Relaxed structures: Pt3Zn5

In Pt3Zn5, every Pt atom was replaced by Cu, Rh or Ag. Each began in the structure of Pt3Zn5, and the atoms and the lattice relaxed within its symmetry.

Pt3Zn5 (Cmmm), relaxed in PBEsol:
{"group": "Cmmm", "cell": {"a": 7.282, "b": 7.658, "c": 4.001}, "sites": [["Pt", "2a", 0, 0, 0], ["Pt", "4h", 0.2164, 0.5, 0.5], ["Zn", "2b", 0, 0.5, 0], ["Zn", "4e", 0.25, 0.25, 0], ["Zn", "4j", 0, 0.2215, 0.5]]}

Pt3Zn5 (Cmmm), relaxed in r2SCAN+SOC:
{"group": "Cmmm", "cell": {"a": 7.313, "b": 7.68, "c": 4.021}, "sites": [["Pt", "2a", 0, 0, 0], ["Pt", "4h", 0.2154, 0.5, 0.5], ["Zn", "2b", 0, 0.5, 0], ["Zn", "4e", 0.25, 0.25, 0], ["Zn", "4j", 0, 0.2206, 0.5]]}

Cu3Zn5 (Cmmm), relaxed in PBEsol:
{"group": "Cmmm", "cell": {"a": 6.964, "b": 7.602, "c": 3.814}, "sites": [["Cu", "2a", 0, 0, 0], ["Cu", "4j", 0, 0.2538, 0.5], ["Zn", "2b", 0, 0.5, 0], ["Zn", "4e", 0.25, 0.25, 0], ["Zn", "4h", 0.2395, 0, 0.5]]}

Cu3Zn5 (Cmmm), relaxed in r2SCAN+SOC:
{"group": "Cmmm", "cell": {"a": 6.923, "b": 7.658, "c": 3.854}, "sites": [["Cu", "2a", 0, 0, 0], ["Cu", "4j", 0, 0.2545, 0.5], ["Zn", "2b", 0, 0.5, 0], ["Zn", "4e", 0.25, 0.25, 0], ["Zn", "4h", 0.2386, 0, 0.5]]}

Rh3Zn5 (Cmmm), relaxed in PBEsol:
{"group": "Cmmm", "cell": {"a": 6.701, "b": 7.853, "c": 4.033}, "sites": [["Rh", "2a", 0, 0, 0], ["Rh", "4j", 0, 0.2771, 0.5], ["Zn", "2b", 0, 0.5, 0], ["Zn", "4e", 0.25, 0.25, 0], ["Zn", "4h", 0.2228, 0, 0.5]]}

Rh3Zn5 (Cmmm), relaxed in r2SCAN+SOC:
{"group": "Cmmm", "cell": {"a": 6.594, "b": 7.971, "c": 4.087}, "sites": [["Rh", "2a", 0, 0, 0], ["Rh", "4j", 0, 0.2773, 0.5], ["Zn", "2b", 0, 0.5, 0], ["Zn", "4e", 0.25, 0.25, 0], ["Zn", "4h", 0.2213, 0, 0.5]]}

Ag3Zn5 (Cmmm), relaxed in PBEsol:
{"group": "Cmmm", "cell": {"a": 7.395, "b": 7.941, "c": 4.06}, "sites": [["Ag", "2a", 0, 0, 0], ["Ag", "4h", 0.2319, 0.5, 0.5], ["Zn", "2b", 0, 0.5, 0], ["Zn", "4e", 0.25, 0.25, 0], ["Zn", "4j", 0, 0.2374, 0.5]]}

Ag3Zn5 (Cmmm), relaxed in r2SCAN+SOC:
{"group": "Cmmm", "cell": {"a": 7.394, "b": 8.026, "c": 4.098}, "sites": [["Ag", "2a", 0, 0, 0], ["Ag", "4h", 0.2319, 0.5, 0.5], ["Zn", "2b", 0, 0.5, 0], ["Zn", "4e", 0.25, 0.25, 0], ["Zn", "4j", 0, 0.2382, 0.5]]}

Cu3Zn5 (Cmmm), held on the lattice of Pt3Zn5, relaxed in r2SCAN:
{"group": "Cmmm", "cell": {"a": 7.338, "b": 7.665, "c": 4.022}, "sites": [["Cu", "2a", 0, 0, 0], ["Cu", "4h", 0.2416, 0.5, 0.5], ["Zn", "2b", 0, 0.5, 0], ["Zn", "4e", 0.25, 0.25, 0], ["Zn", "4j", 0, 0.2342, 0.5]]}

Cu3Zn5 (Cmmm), held on the lattice of Pt3Zn5, relaxed in PBEsol:
{"group": "Cmmm", "cell": {"a": 7.283, "b": 7.658, "c": 4.001}, "sites": [["Cu", "2a", 0, 0, 0], ["Cu", "4h", 0.2413, 0.5, 0.5], ["Zn", "2b", 0, 0.5, 0], ["Zn", "4e", 0.25, 0.25, 0], ["Zn", "4j", 0, 0.2339, 0.5]]}

Cu3Zn5 (Cmmm), held on the lattice of Pt3Zn5, relaxed in r2SCAN+SOC:
{"group": "Cmmm", "cell": {"a": 7.313, "b": 7.68, "c": 4.021}, "sites": [["Cu", "2a", 0, 0, 0], ["Cu", "4h", 0.2415, 0.5, 0.5], ["Zn", "2b", 0, 0.5, 0], ["Zn", "4e", 0.25, 0.25, 0], ["Zn", "4j", 0, 0.2342, 0.5]]}
